Relaxed structures: In2NBr

In In2NBr at 1 GPa, every In atom was replaced by Al or Ga. Each began in the structure of In2NBr, and the atoms and the lattice relaxed at 1 GPa within its symmetry.

Al2NBr (R3m), at 1 GPa, relaxed in PBEsol (VASP):
{"group": "R3m", "cell": {"a": 3.19, "c": 24.298}, "sites": [["Al", "3a", 0, 0, 0.1007], ["Al", "3a", 0, 0, 0.9739], ["Br", "3a", 0, 0, 0.8436], ["N", "3a", 0, 0, 0.6396]]}

Ga2NBr (R3m), at 1 GPa, relaxed in PBEsol (VASP):
{"group": "R3m", "cell": {"a": 3.271, "c": 24.277}, "sites": [["Br", "3a", 0, 0, 0.1574], ["Ga", "3a", 0, 0, 0.0257], ["Ga", "3a", 0, 0, 0.9008], ["N", "3a", 0, 0, 0.3584]]}
